Relaxed structures: Ag4CuIn3

Biaxial strain was applied to Ag4CuIn3 in the (11-20) plane. Positive strain is tensile. The atoms and the rest of the lattice relaxed, so that the only stress is the imposed one.

Ag4CuIn3 (P3m1), relaxed in r2SCAN (VASP):
{"group": "P3m1", "cell": {"a": 3.107, "c": 18.179}, "sites": [["Ag", "1a", 0, 0, 0.0084], ["Ag", "1a", 0, 0, 0.7468], ["Ag", "1b", "1/3", "2/3", 0.6236], ["Ag", "1c", "2/3", "1/3", 0.3607], ["Cu", "1a", 0, 0, 0.252], ["In", "1a", 0, 0, 0.4926], ["In", "1b", "1/3", "2/3", 0.1393], ["In", "1c", "2/3", "1/3", 0.8767]]}

Ag4CuIn3 (P3m1), relaxed in PBEsol (VASP):
{"group": "P3m1", "cell": {"a": 3.072, "c": 17.977}, "sites": [["Ag", "1a", 0, 0, 0.0076], ["Ag", "1a", 0, 0, 0.7468], ["Ag", "1b", "1/3", "2/3", 0.6235], ["Ag", "1c", "2/3", "1/3", 0.362], ["Cu", "1a", 0, 0, 0.2524], ["In", "1a", 0, 0, 0.4931], ["In", "1b", "1/3", "2/3", 0.1387], ["In", "1c", "2/3", "1/3", 0.8761]]}

Ag4CuIn3 (P3m1), -0.8% biaxial strain in the (11-20) plane, relaxed in r2SCAN (VASP):
{"group": "Cm", "cell": {"a": 5.339, "b": 3.136, "c": 18.035, "beta": 90.0}, "sites": [["Ag", "2a", 0.0001, 0, 0.0083], ["Ag", "2a", 0.1638, 0.5, 0.3609], ["Ag", "2a", 0.3359, 0, 0.6235], ["Ag", "2a", 0.4982, 0.5, 0.7468], ["Cu", "2a", 0.0018, 0, 0.252], ["In", "2a", 0.1643, 0.5, 0.8766], ["In", "2a", 0.3362, 0, 0.1393], ["In", "2a", 0.4997, 0.5, 0.4926]]}

Ag4CuIn3 (P3m1), -0.8% biaxial strain in the (11-20) plane, relaxed in PBEsol (VASP):
{"group": "Cm", "cell": {"a": 5.278, "b": 3.101, "c": 17.831, "beta": 90.0}, "sites": [["Ag", "2a", 0.0003, 0, 0.0075], ["Ag", "2a", 0.1631, 0.5, 0.3621], ["Ag", "2a", 0.3366, 0, 0.6234], ["Ag", "2a", 0.4989, 0.5, 0.7469], ["Cu", "2a", 0.0007, 0, 0.2524], ["In", "2a", 0.1645, 0.5, 0.876], ["In", "2a", 0.3359, 0, 0.1387], ["In", "2a", 0.4998, 0.5, 0.4931]]}

Ag4CuIn3 (P3m1), +0.8% biaxial strain in the (11-20) plane, relaxed in r2SCAN (VASP):
{"group": "Cm", "cell": {"a": 5.425, "b": 3.08, "c": 18.325, "beta": 90.0}, "sites": [["Ag", "2a", 0.0003, 0, 0.9914], ["Ag", "2a", 0.1675, 0.5, 0.3762], ["Ag", "2a", 0.3319, 0, 0.6396], ["Ag", "2a", 0.4975, 0.5, 0.2533], ["Cu", "2a", 0.0024, 0, 0.7481], ["In", "2a", 0.1695, 0.5, 0.8607], ["In", "2a", 0.3314, 0, 0.1232], ["In", "2a", 0.4994, 0.5, 0.5075]]}

Ag4CuIn3 (P3m1), +0.8% biaxial strain in the (11-20) plane, relaxed in PBEsol (VASP):
{"group": "Cm", "cell": {"a": 5.363, "b": 3.046, "c": 18.118, "beta": 90.0}, "sites": [["Ag", "2a", 0.0002, 0, 0.9923], ["Ag", "2a", 0.1691, 0.5, 0.3764], ["Ag", "2a", 0.3307, 0, 0.6383], ["Ag", "2a", 0.4989, 0.5, 0.2532], ["Cu", "2a", 0.0008, 0, 0.7477], ["In", "2a", 0.1688, 0.5, 0.8614], ["In", "2a", 0.3317, 0, 0.1238], ["In", "2a", 0.4998, 0.5, 0.5069]]}

Ag4CuIn3 (P3m1), +1.6% biaxial strain in the (11-20) plane, relaxed in r2SCAN (VASP):
{"group": "Cm", "cell": {"a": 5.468, "b": 3.057, "c": 18.471, "beta": 90.0}, "sites": [["Ag", "2a", 0.0021, 0, 0.9912], ["Ag", "2a", 0.1691, 0.5, 0.376], ["Ag", "2a", 0.329, 0, 0.64], ["Ag", "2a", 0.4968, 0.5, 0.2534], ["Cu", "2a", 0.0013, 0, 0.7481], ["In", "2a", 0.1701, 0.5, 0.8606], ["In", "2a", 0.3325, 0, 0.1231], ["In", "2a", 0.4991, 0.5, 0.5075]]}

Ag4CuIn3 (P3m1), +1.6% biaxial strain in the (11-20) plane, relaxed in PBEsol (VASP):
{"group": "Cm", "cell": {"a": 5.406, "b": 3.02, "c": 18.262, "beta": 90.0}, "sites": [["Ag", "2a", 0.0006, 0, 0.9921], ["Ag", "2a", 0.1701, 0.5, 0.3761], ["Ag", "2a", 0.3291, 0, 0.6386], ["Ag", "2a", 0.497, 0.5, 0.2534], ["Cu", "2a", 0.0021, 0, 0.7477], ["In", "2a", 0.1708, 0.5, 0.8613], ["In", "2a", 0.3308, 0, 0.1238], ["In", "2a", 0.4995, 0.5, 0.5069]]}

Ag4CuIn3 (P3m1), +1.6% biaxial strain in the (11-20) plane, other dimensions held, relaxed in r2SCAN (VASP):
{"group": "Cm", "cell": {"a": 5.468, "b": 3.107, "c": 18.471, "beta": 90.0}, "sites": [["Ag", "2a", 0.0008, 0, 0.9911], ["Ag", "2a", 0.1682, 0.5, 0.3761], ["Ag", "2a", 0.3308, 0, 0.6401], ["Ag", "2a", 0.4987, 0.5, 0.2536], ["Cu", "2a", 0.0005, 0, 0.748], ["In", "2a", 0.1683, 0.5, 0.8604], ["In", "2a", 0.3332, 0, 0.1232], ["In", "2a", 0.4994, 0.5, 0.5076]]}

Ag4CuIn3 (P3m1), +1.6% biaxial strain in the (11-20) plane, other dimensions held, relaxed in PBEsol (VASP):
{"group": "Cm", "cell": {"a": 5.406, "b": 3.072, "c": 18.262, "beta": 90.0}, "sites": [["Ag", "2a", 0.0004, 0, 0.9921], ["Ag", "2a", 0.1687, 0.5, 0.3762], ["Ag", "2a", 0.3309, 0, 0.6387], ["Ag", "2a", 0.4988, 0.5, 0.2535], ["Cu", "2a", 0.0008, 0, 0.7476], ["In", "2a", 0.1687, 0.5, 0.8611], ["In", "2a", 0.3319, 0, 0.1238], ["In", "2a", 0.4998, 0.5, 0.507]]}
